Relaxed structures: TiSi2

In TiSi2, one Si atom in 20 (12-fold site) was replaced by Be, Mo or Pd. All runs used one cell of 30 atoms, in which the atoms and the lattice relaxed.

Be substituting for Si (12-fold site) in TiSi2 (C2/c), 1 in 20, relaxed in r2SCAN (VASP):
30
Lattice="1.7634 -6.722 3.5587 -1.7634 -6.722 -3.5587 7.052 0 -3.5578" pbc="T T T"
Si 5.31 -10.034 -4.448
Si 3.549 -7.504 -4.448
Ti 5.282 -5.339 -4.447
Si 5.289 -12.646 -2.668
Si 3.526 -10.081 -2.669
Si 7.056 -10.07 -2.677
Ti 1.771 -8.09 -2.686
Ti 5.281 -8.09 -2.651
Si 7.057 -6.066 -2.732
Si 3.526 -5.929 -2.669
Si 1.754 -3.368 -2.67
Si 5.298 -3.368 -2.667
Ti 3.526 -1.375 -2.669
Ti 7.045 -1.366 -2.679
Si -0.005 -6.066 -2.605
Ti 0 -12.066 -0.89
Ti 3.514 -12.063 -0.882
Si 5.289 -10.073 -0.888
Si 1.742 -10.034 -0.889
Be 0 -7.482 -0.89
Si 3.503 -7.504 -0.889
Si 7.054 -7.512 -0.882
Ti 1.77 -5.339 -0.89
Ti 5.302 -5.341 -0.897
Si 0 -3.357 -0.89
Si 3.527 -3.351 -0.89
Si 1.761 -0.79 -0.896
Ti 1.77 -8.088 0.901
Si 3.526 -5.924 0.889
Si 1.759 -3.348 0.899

Be substituting for Si (12-fold site) in TiSi2 (C2/c), 1 in 20, relaxed in PBEsol (VASP):
30
Lattice="1.7575 -6.6419 3.5473 -1.7575 -6.6419 -3.5473 7.0272 0 -3.5458" pbc="T T T"
Si 5.291 -9.915 -4.433
Si 3.535 -7.437 -4.433
Ti 5.263 -5.282 -4.432
Si 5.271 -12.473 -2.658
Si 3.513 -9.963 -2.66
Si 7.031 -9.951 -2.668
Ti 1.763 -7.985 -2.676
Si 7.032 -5.971 -2.721
Si 3.513 -5.836 -2.66
Si 1.747 -3.329 -2.661
Si 5.28 -3.329 -2.658
Ti 3.513 -1.351 -2.66
Ti 7.023 -1.342 -2.668
Ti 5.264 -7.985 -2.643
Si -0.006 -5.971 -2.598
Ti 0 -11.932 -0.887
Ti 3.501 -11.928 -0.879
Si 5.271 -9.951 -0.885
Si 1.736 -9.915 -0.886
Be 0 -7.405 -0.887
Si 3.492 -7.437 -0.886
Si 7.03 -7.448 -0.878
Ti 1.764 -5.282 -0.887
Ti 5.283 -5.286 -0.893
Si 0 -3.317 -0.887
Si 3.514 -3.309 -0.887
Si 1.755 -0.806 -0.894
Ti 1.762 -7.984 0.896
Si 3.514 -5.831 0.886
Si 1.753 -3.309 0.896

Mo substituting for Si (12-fold site) in TiSi2 (C2/c), 1 in 20, relaxed in r2SCAN (VASP):
30
Lattice="1.7737 -6.7338 3.6088 -1.7737 -6.7338 -3.6088 7.0871 0 -3.6049" pbc="T T T"
Si 5.314 -10.052 -4.522
Si 3.604 -7.462 -4.536
Ti 5.311 -5.344 -4.508
Ti 1.85 -8.082 -2.818
Si 7.082 -6.109 -2.8
Ti 7.028 -1.344 -2.813
Si 5.313 -12.627 -2.704
Si 3.543 -10.094 -2.704
Si 7.084 -10.068 -2.696
Si 3.543 -5.924 -2.704
Si 1.769 -3.357 -2.69
Si 5.317 -3.357 -2.719
Ti 3.543 -1.363 -2.704
Ti 5.236 -8.082 -2.591
Si 0.004 -6.109 -2.609
Ti 0 -12.067 -0.902
Ti 3.541 -12.053 -0.891
Si 1.772 -10.052 -0.886
Si 5.303 -10.081 -0.889
Mo 0 -8.046 -0.902
Si 3.482 -7.462 -0.873
Si 7.049 -7.456 -0.882
Ti 1.775 -5.344 -0.9
Ti 5.319 -5.319 -0.909
Si 0 -3.381 -0.902
Si 3.557 -3.347 -0.911
Si 1.811 -0.723 -0.919
Si 3.547 -5.893 0.904
Si 1.776 -3.335 0.895
Ti 1.832 -8.078 1.013

Mo substituting for Si (12-fold site) in TiSi2 (C2/c), 1 in 20, relaxed in PBEsol (VASP):
30
Lattice="1.7691 -6.6223 3.602 -1.7691 -6.6223 -3.602 7.068 0 -3.5979" pbc="T T T"
Si 5.288 -9.881 -4.514
Si 3.591 -7.375 -4.529
Ti 5.297 -5.27 -4.502
Ti 1.843 -7.936 -2.807
Si 7.063 -5.974 -2.783
Ti 7.014 -1.31 -2.802
Si 5.299 -12.398 -2.7
Si 3.534 -9.93 -2.699
Si 7.063 -9.899 -2.684
Si 3.534 -5.805 -2.699
Si 1.765 -3.304 -2.683
Si 5.303 -3.304 -2.716
Ti 3.534 -1.328 -2.699
Ti 5.224 -7.936 -2.591
Si 0.005 -5.974 -2.615
Ti 0 -11.874 -0.9
Ti 3.531 -11.868 -0.889
Si 1.779 -9.881 -0.885
Si 5.288 -9.911 -0.886
Mo 0 -7.901 -0.9
Si 3.476 -7.375 -0.869
Si 7.033 -7.372 -0.879
Ti 1.77 -5.27 -0.896
Ti 5.305 -5.246 -0.907
Si 0 -3.321 -0.9
Si 3.549 -3.288 -0.911
Si 1.804 -0.75 -0.917
Si 3.538 -5.776 0.903
Si 1.773 -3.277 0.888
Ti 1.822 -7.932 1.006

Pd substituting for Si (12-fold site) in TiSi2 (C2/c), 1 in 20, relaxed in r2SCAN (VASP):
30
Lattice="1.7774 -6.7475 3.593 -1.7774 -6.7475 -3.593 7.1028 0 -3.5897" pbc="T T T"
Si 5.353 -10.043 -4.493
Si 3.614 -7.524 -4.514
Ti 5.293 -5.353 -4.488
Ti 1.858 -8.134 -2.783
Ti 7.039 -1.396 -2.788
Si 5.328 -12.696 -2.701
Si 3.551 -10.13 -2.693
Si 7.097 -10.09 -2.704
Si -0.004 -6.042 -2.664
Si 3.551 -5.972 -2.693
Si 7.106 -6.042 -2.722
Si 1.775 -3.383 -2.681
Si 5.327 -3.383 -2.705
Ti 3.551 -1.381 -2.693
Ti 5.244 -8.134 -2.603
Ti 0 -12.104 -0.898
Ti 3.558 -12.114 -0.891
Si 5.308 -10.107 -0.886
Si 1.749 -10.043 -0.893
Pd 0 -7.627 -0.898
Si 3.488 -7.524 -0.872
Si 7.076 -7.521 -0.906
Ti 1.809 -5.353 -0.898
Ti 5.321 -5.367 -0.902
Si 0 -3.396 -0.898
Si 3.572 -3.359 -0.907
Si 1.804 -0.774 -0.887
Si 3.552 -5.948 0.908
Si 1.783 -3.342 0.911
Ti 1.841 -8.144 0.995

Pd substituting for Si (12-fold site) in TiSi2 (C2/c), 1 in 20, relaxed in PBEsol (VASP):
30
Lattice="1.7713 -6.6529 3.5813 -1.7713 -6.6529 -3.5813 7.0814 0 -3.5794" pbc="T T T"
Si 5.336 -9.9 -4.48
Si 3.6 -7.447 -4.502
Ti 5.278 -5.289 -4.476
Ti 1.852 -8.009 -2.77
Ti 7.02 -1.364 -2.777
Si 5.311 -12.494 -2.695
Si 3.541 -9.991 -2.685
Si 7.073 -9.947 -2.697
Si -0.002 -5.93 -2.656
Si 3.541 -5.865 -2.685
Si 7.083 -5.93 -2.714
Si 1.77 -3.338 -2.673
Si 5.311 -3.338 -2.697
Ti 3.541 -1.351 -2.685
Ti 5.229 -8.009 -2.6
Ti 3.547 -11.955 -0.889
Ti 0 -11.947 -0.895
Si 5.292 -9.963 -0.884
Si 1.745 -9.9 -0.89
Pd 0 -7.533 -0.895
Si 3.481 -7.447 -0.868
Si 7.053 -7.447 -0.905
Ti 1.803 -5.289 -0.894
Ti 5.305 -5.302 -0.899
Si 0 -3.345 -0.895
Si 3.561 -3.31 -0.905
Si 1.799 -0.794 -0.883
Si 3.541 -5.841 0.906
Si 1.779 -3.294 0.908
Ti 1.833 -8.017 0.988
